Relaxed structures: Ga4TeSe2S

In Ga4TeSe2S, every Ga atom was replaced by Al or In. Each began in the structure of Ga4TeSe2S, and the atoms and the lattice relaxed within its symmetry.

Al4TeSe2S (P3m1), held on the lattice of Ga4TeSe2S, relaxed in PBE+D3(BJ) (GPAW):
{"group": "P3m1", "cell": {"a": 3.818, "c": 16.008}, "sites": [["Al", "1b", "1/3", "2/3", 0.1647], ["Al", "1b", "1/3", "2/3", 0.3238], ["Al", "1c", "2/3", "1/3", 0.6686], ["Al", "1c", "2/3", "1/3", 0.8282], ["S", "1b", "1/3", "2/3", 0.6105], ["Se", "1b", "1/3", "2/3", 0.8986], ["Se", "1c", "2/3", "1/3", 0.0942], ["Te", "1c", "2/3", "1/3", 0.4114]]}
